Relaxed structures: LaCr2BO6

Shear strain was applied to LaCr2BO6 between [1-100] and [0001]. The strain is the decrease of the right angle between them, in hundredths of a radian. Indices refer to the conventional cell of the ordered crystal (R32). Only the atoms relaxed in the strained cells.

LaCr2BO6 (R32), spin-polarized, relaxed in PBE (VASP):
{"group": "R32", "cell": {"a": 5.062, "c": 14.447}, "sites": [["B", "3b", 0, 0, 0.5], ["Cr", "6c", 0, 0, 0.2528], ["La", "3a", 0, 0, 0], ["O", "9d", 0, 0.4404, 0], ["O", "9e", 0, 0.7142, 0.5]]}

LaCr2BO6 (R32), +0.75% shear strain between [1-100] and [0001], spin-polarized, relaxed in PBE (VASP):
10
Lattice="1.4793 4.8212 -2.5309 -2.9044 4.8048 0 1.4793 4.8212 2.5309" pbc="T T T"
O 0.027 7.224 -1.446
O -0.974 4.815 -1.115
O 1.028 9.632 -1.115
O 1.479 4.822 -0.303
Cr 0.02 3.652 0
B 0.027 7.224 -0.001
Cr 0.034 10.795 0
O -1.225 7.223 0.725
O 1.279 7.225 0.724
La -1.425 9.624 2.53

LaCr2BO6 (R32), +1.5% shear strain between [1-100] and [0001], spin-polarized, relaxed in PBE (VASP):
10
Lattice="1.4974 4.8267 -2.5309 -2.8863 4.7939 0 1.4974 4.8267 2.5309" pbc="T T T"
O 0.053 7.226 -1.446
O -0.955 4.817 -1.114
O 1.063 9.632 -1.115
O 1.496 4.829 -0.303
Cr 0.04 3.653 -0.001
B 0.055 7.225 -0.002
Cr 0.069 10.795 -0.001
La 0.108 14.435 -0.001
O -1.196 7.225 0.727
O 1.307 7.227 0.725

LaCr2BO6 (R32), +2.25% shear strain between [1-100] and [0001], spin-polarized, relaxed in PBE (VASP):
10
Lattice="1.5155 4.8322 -2.5309 -2.8682 4.7829 0 1.5155 4.8322 2.5309" pbc="T T T"
O 0.08 7.226 -1.446
O -0.936 4.82 -1.113
O 1.099 9.63 -1.114
O 1.514 4.834 -0.303
Cr 0.059 3.653 -0.002
B 0.082 7.226 -0.003
Cr 0.103 10.794 -0.002
La 0.163 14.431 -0.001
O -1.167 7.225 0.728
O 1.333 7.229 0.725
